Relaxed structures: InAl3P4

One point defect at a time was put into InAl3P4: In vacancy; P interstitial. The perfect cell has 64 atoms. Its lattice was held, and the atoms relaxed.

InAl3P4 (P-4m2), relaxed in r2SCAN+D3(BJ)-ATM:
{"group": "P-4m2", "cell": {"a": 3.931, "c": 11.14}, "sites": [["Al", "1b", 0.5, 0.5, 0], ["Al", "2e", 0, 0, 0.2407], ["In", "1c", 0.5, 0.5, 0.5], ["P", "2g", 0, 0.5, 0.1203], ["P", "2g", 0, 0.5, 0.6411]]}

A neutral In vacancy in InAl3P4 (P-4m2), 64-atom cell, spin-polarized, relaxed in r2SCAN:
{"group": "I-42m", "cell": {"a": 11.156, "c": 22.357}, "sites": [["Al", "4d", 0, 0.5, 0.25], ["Al", "4e", 0, 0, 0.2515], ["Al", "8i", 0.2485, 0.2485, 0.2488], ["Al", "16j", 0, 0.251, 0.6284], ["Al", "16j", 0.0021, 0.2455, 0.8701], ["In", "2b", 0, 0, 0.5], ["In", "4c", 0, 0.5, 0], ["In", "8i", 0.2355, 0.2355, 0.0013], ["P", "8i", 0.1042, 0.1042, 0.0707], ["P", "8i", 0.125, 0.125, 0.3113], ["P", "8i", 0.1264, 0.1264, 0.8073], ["P", "8i", 0.1304, 0.1304, 0.569], ["P", "16j", 0.1238, 0.374, 0.1888], ["P", "16j", 0.1241, 0.3725, 0.93]]}

A neutral In vacancy in InAl3P4 (P-4m2), 64-atom cell, spin-polarized, relaxed in PBEsol:
{"group": "I-42m", "cell": {"a": 11.137, "c": 22.274}, "sites": [["Al", "4d", 0, 0.5, 0.25], ["Al", "4e", 0, 0, 0.2516], ["Al", "8i", 0.2482, 0.2482, 0.2484], ["Al", "16j", 0.0002, 0.2512, 0.3719], ["Al", "16j", 0.0022, 0.244, 0.8706], ["In", "2b", 0, 0, 0.5], ["In", "4c", 0, 0.5, 0], ["In", "8i", 0.2334, 0.2334, 0.002], ["P", "8i", 0.0981, 0.0981, 0.0692], ["P", "8i", 0.1251, 0.1251, 0.3115], ["P", "8i", 0.1266, 0.1266, 0.807], ["P", "8i", 0.1311, 0.1311, 0.5686], ["P", "16j", 0.1234, 0.3735, 0.1883], ["P", "16j", 0.1241, 0.3717, 0.9305]]}

A neutral In vacancy in InAl3P4 (P-4m2), 64-atom cell, spin-polarized, relaxed in r2SCAN+D3(BJ)-ATM:
{"group": "I-42m", "cell": {"a": 11.119, "c": 22.28}, "sites": [["Al", "4d", 0, 0.5, 0.25], ["Al", "4e", 0, 0, 0.2516], ["Al", "8i", 0.2483, 0.2483, 0.2487], ["Al", "16j", 0, 0.251, 0.6284], ["Al", "16j", 0.0023, 0.245, 0.8702], ["In", "2b", 0, 0, 0.5], ["In", "4c", 0, 0.5, 0], ["In", "8i", 0.2346, 0.2346, 0.0015], ["P", "8i", 0.102, 0.102, 0.0704], ["P", "8i", 0.125, 0.125, 0.3114], ["P", "8i", 0.1265, 0.1265, 0.8071], ["P", "8i", 0.1307, 0.1307, 0.5689], ["P", "16j", 0.1236, 0.3737, 0.1886], ["P", "16j", 0.1242, 0.3723, 0.9301]]}

A neutral P interstitial in InAl3P4 (P-4m2), 64-atom cell, relaxed in r2SCAN:
65
Lattice="-7.8887 7.8887 0 -7.8887 -7.8887 0 7.8887 0 11.1786" pbc="T T T"
Al -5.947 -1.992 0.005
Al -9.9 1.984 0.015
Al -1.993 1.984 0.015
P -13.836 0.002 1.248
P -5.947 -3.956 1.342
P -9.857 -3.942 1.331
P -9.847 0.003 1.29
P -5.947 -0.015 1.33
P -2.047 0.003 1.29
P -9.925 3.947 1.331
P -5.947 3.927 1.269
Al -11.839 0.025 2.558
Al -0.055 0.025 2.558
Al -7.916 3.846 2.572
Al -3.978 3.846 2.572
Al -7.911 -3.947 2.694
Al -3.982 -3.947 2.694
Al -7.919 -0.035 2.668
Al -3.974 -0.035 2.668
P -0.037 -2.016 3.774
P -3.968 5.873 3.774
P -3.958 -5.945 3.97
P -7.959 -1.982 4.023
P -3.935 -1.982 4.023
P -7.932 1.945 3.977
P -3.961 1.945 3.977
P -0.047 1.943 3.97
P -5.947 6.7 4.271
In -5.947 1.933 5.506
In 1.942 1.886 5.515
In -2.009 -5.93 5.566
In -5.947 -1.993 5.577
In -1.913 -1.985 5.576
In -1.996 1.958 5.566
In -2.092 5.903 5.576
In 1.942 -1.923 6.576
P -5.947 -3.989 7.108
P -1.988 -3.964 7.145
P -9.918 -0.007 7.149
P -5.947 -0.003 7.137
P -1.976 -0.007 7.149
P -2.017 3.925 7.145
P -5.947 3.693 7.338
P 1.942 0.306 7.524
Al -3.986 -3.945 8.442
Al -0.019 3.944 8.442
Al -7.927 -0.018 8.452
Al -3.966 -0.018 8.452
Al -0.088 -4.006 8.555
Al -0.118 0.055 8.618
Al 4.002 0.055 8.618
Al -3.917 3.883 8.555
P -0.053 -5.968 9.845
P -3.966 -1.985 9.793
P -0.033 -1.993 9.836
P 3.917 -1.993 9.836
P -3.952 1.92 9.845
P -0.039 5.904 9.793
P -0.068 2.039 9.872
P 3.952 2.039 9.872
Al 1.942 -5.906 11.14
Al -5.947 -1.98 11.113
Al 1.942 1.954 11.148
Al -2.011 -1.98 11.162
Al 5.895 -1.98 11.162

A neutral P interstitial in InAl3P4 (P-4m2), 64-atom cell, relaxed in PBEsol:
65
Lattice="-7.8754 7.8754 0 -7.8754 -7.8754 0 7.8754 0 11.1368" pbc="T T T"
Al -5.937 -1.99 0.004
Al -9.885 1.987 0.02
Al -1.988 1.987 0.02
P -9.837 -3.928 1.334
P -5.937 -3.949 1.342
P -13.812 -0.004 1.251
P -9.823 0 1.28
P -5.937 -0.018 1.326
P -2.05 0 1.28
P -9.912 3.947 1.334
P -5.937 3.92 1.258
Al -11.811 0.021 2.545
Al -0.062 0.021 2.545
Al -7.899 3.834 2.561
Al -3.974 3.834 2.561
Al -7.895 -3.938 2.693
Al -3.979 -3.938 2.693
Al -7.905 -0.042 2.662
Al -3.969 -0.042 2.662
P -0.028 -2.015 3.769
P -3.97 5.861 3.769
P -3.949 -5.941 3.957
P -7.949 -1.98 4.022
P -3.924 -1.98 4.022
P -7.923 1.937 3.964
P -3.951 1.937 3.964
P -0.049 1.934 3.957
P -5.937 6.731 4.253
In -2.005 -5.92 5.544
In -5.937 1.928 5.476
In 1.939 1.874 5.486
In -1.993 1.955 5.544
In -5.937 -1.987 5.561
In -1.897 -1.983 5.559
In -2.101 5.893 5.559
In 1.939 -1.907 6.563
P -5.937 -3.991 7.068
P -1.985 -3.959 7.113
P -9.899 -0.006 7.115
P -5.937 0.003 7.106
P -1.974 -0.006 7.115
P -2.013 3.916 7.113
P -5.937 3.681 7.3
P 1.939 0.331 7.508
Al -3.983 -3.939 8.402
Al -7.914 -0.017 8.417
Al -3.96 -0.017 8.417
Al -0.015 3.936 8.402
Al -0.088 -4.001 8.518
Al -3.91 3.874 8.518
Al -0.127 0.055 8.589
Al 4.005 0.055 8.589
P -0.052 -5.961 9.811
P -3.96 -1.983 9.751
P -0.031 -1.993 9.794
P 3.908 -1.993 9.794
P -3.946 1.915 9.811
P -0.071 2.041 9.836
P 3.948 2.041 9.836
P -0.038 5.893 9.751
Al 1.939 -5.897 11.103
Al -5.937 -1.976 11.068
Al -2.008 -1.978 11.115
Al 1.939 1.945 11.101
Al -1.991 5.897 11.115

A neutral P interstitial in InAl3P4 (P-4m2), 64-atom cell, relaxed in r2SCAN+D3(BJ)-ATM:
65
Lattice="-7.8625 7.8625 0 -7.8625 -7.8625 0 7.8625 0 11.1399" pbc="T T T"
Al -5.927 -1.986 0.004
Al -9.868 1.98 0.017
Al -1.986 1.98 0.017
P -13.79 0 1.243
P -9.824 -3.926 1.328
P -5.927 -3.942 1.338
P -9.813 0.001 1.284
P -5.927 -0.016 1.324
P -2.041 0.001 1.284
P -9.893 3.936 1.328
P -5.927 3.914 1.262
Al -11.799 0.024 2.546
Al -0.055 0.024 2.546
Al -7.888 3.831 2.561
Al -3.966 3.831 2.561
Al -7.885 -3.933 2.686
Al -3.97 -3.933 2.686
Al -7.893 -0.037 2.658
Al -3.961 -0.037 2.658
P -0.032 -2.011 3.761
P -3.96 5.852 3.761
P -3.945 -5.927 3.954
P -7.936 -1.976 4.012
P -3.918 -1.976 4.012
P -7.907 1.937 3.961
P -3.947 1.937 3.961
P -0.047 1.935 3.954
P -5.927 6.686 4.268
In -2.002 -5.911 5.546
In -5.927 1.926 5.482
In 1.935 1.878 5.494
In -1.99 1.952 5.546
In -5.927 -1.985 5.558
In -1.898 -1.979 5.557
In -2.093 5.884 5.557
In 1.935 -1.914 6.57
P -5.927 -3.977 7.082
P -1.981 -3.951 7.12
P -9.885 -0.007 7.123
P -5.927 -0.002 7.112
P -1.969 -0.007 7.123
P -2.011 3.912 7.12
P -5.927 3.675 7.312
P 1.935 0.316 7.505
Al -3.973 -3.931 8.411
Al -7.901 -0.018 8.422
Al -3.953 -0.018 8.422
Al -0.018 3.931 8.411
Al -0.088 -3.994 8.524
Al -3.904 3.868 8.524
Al -0.12 0.056 8.59
Al 3.991 0.056 8.59
P -0.053 -5.949 9.813
P -3.953 -1.978 9.758
P -0.032 -1.988 9.801
P 3.903 -1.987 9.801
P -3.938 1.913 9.813
P -0.07 2.034 9.84
P 3.941 2.034 9.84
P -0.039 5.884 9.758
Al 1.935 -5.886 11.103
Al -5.927 -1.973 11.073
Al -2.004 -1.974 11.121
Al 5.875 -1.974 11.121
Al 1.935 1.946 11.107
